Relaxed structures: BaPtSnGe2

One point defect at a time was put into BaPtSnGe2: Ge-on-Pt antisite; O interstitial. The perfect cell has 25 atoms. Its lattice was held, and the atoms relaxed.

A neutral Ge-on-Pt antisite in BaPtSnGe2 (I4mm), 25-atom cell, relaxed in r2SCAN:
{"group": "I4", "cell": {"a": 10.583, "c": 10.494}, "sites": [["Ba", "2a", 0, 0, 0.3986], ["Ba", "8c", 0.0968, 0.7004, 0.8996], ["Ge", "2a", 0, 0, 0.7471], ["Ge", "4b", 0, 0.5, 0.1546], ["Ge", "8c", 0.1017, 0.2015, 0.1538], ["Ge", "8c", 0.1066, 0.2111, 0.6505], ["Pt", "8c", 0.0963, 0.7036, 0.247], ["Sn", "2a", 0, 0, 0.0124], ["Sn", "8c", 0.0979, 0.7011, 0.5049]]}

A neutral Ge-on-Pt antisite in BaPtSnGe2 (I4mm), 25-atom cell, relaxed in PBEsol:
{"group": "I4", "cell": {"a": 10.475, "c": 10.433}, "sites": [["Ba", "2a", 0, 0, 0.3996], ["Ba", "8c", 0.0971, 0.7005, 0.9004], ["Ge", "2a", 0, 0, 0.7464], ["Ge", "4b", 0, 0.5, 0.1548], ["Ge", "8c", 0.102, 0.2014, 0.1538], ["Ge", "8c", 0.1061, 0.2103, 0.6508], ["Pt", "8c", 0.0959, 0.7035, 0.2476], ["Sn", "2a", 0, 0, 0.0104], ["Sn", "8c", 0.0978, 0.7008, 0.5035]]}

A neutral O interstitial in BaPtSnGe2 (I4mm), 25-atom cell, relaxed in r2SCAN:
26
Lattice="-2.3664 -7.0991 -5.247 -7.0991 2.3664 -5.247 7.0991 -2.3664 -5.247" pbc="T T T"
Ge -2.419 -4.794 -13.171
Ge 0 -7.1 -13.117
Ba -0.023 -4.73 -10.592
Ba -4.74 -4.703 -10.499
Sn 2.354 -6.941 -9.499
Sn -2.373 -2.428 -9.532
Sn 2.354 -2.366 -9.449
O -2.364 -0.264 -9.397
Ge 0.041 -7.115 -7.9
Ge 2.356 -4.669 -7.864
Ge -4.676 -2.359 -7.904
Ge -0.067 -2.396 -7.913
Ge -2.356 -4.826 -7.845
Ge -2.365 0.15 -7.61
Pt 4.722 -4.792 -6.979
Pt -4.721 -4.709 -6.943
Pt 0.006 -4.747 -6.937
Pt -4.752 -0.011 -6.91
Pt 0.014 -0.043 -6.904
Ba -2.338 -2.382 -5.297
Ba 2.378 -2.364 -5.318
Sn 0.012 -4.749 -4.221
Sn 0.015 -0.03 -4.194
Ge -0.001 -2.403 -2.634
Ge -2.35 -0.01 -2.631
Ba -0.003 -0.018 -0.047

A neutral O interstitial in BaPtSnGe2 (I4mm), 25-atom cell, relaxed in PBEsol:
26
Lattice="-2.3422 -7.0266 -5.2163 -7.0266 2.3422 -5.2163 7.0266 -2.3422 -5.2163" pbc="T T T"
Ge -2.392 -4.746 -13.09
Ge 0.007 -7.021 -13.044
Ba -0.014 -4.687 -10.515
Ba -4.688 -4.654 -10.437
Sn 2.332 -6.937 -9.468
Sn -2.343 -2.386 -9.485
O -2.341 -0.156 -9.361
Ge 0.048 -7.042 -7.856
Ge -0.063 -2.365 -7.865
Ge -4.63 -2.324 -7.861
Ge -2.329 -4.757 -7.814
Ge 2.33 -4.639 -7.825
Ge -2.342 0.083 -7.523
Pt -4.67 -4.657 -6.909
Pt 0.004 -4.698 -6.893
Pt 4.669 -4.748 -6.929
Pt -4.718 -0.005 -6.855
Pt 0.03 -0.041 -6.852
Ba 2.334 -2.345 -5.284
Ba -2.324 -2.374 -5.246
Sn 0.006 -4.699 -4.213
Sn -4.692 -0.002 -4.185
Sn 0.011 -0.024 -4.18
Ge -0.007 -2.379 -2.618
Ge -2.334 -0.013 -2.611
Ba 0.012 -0.017 -0.053
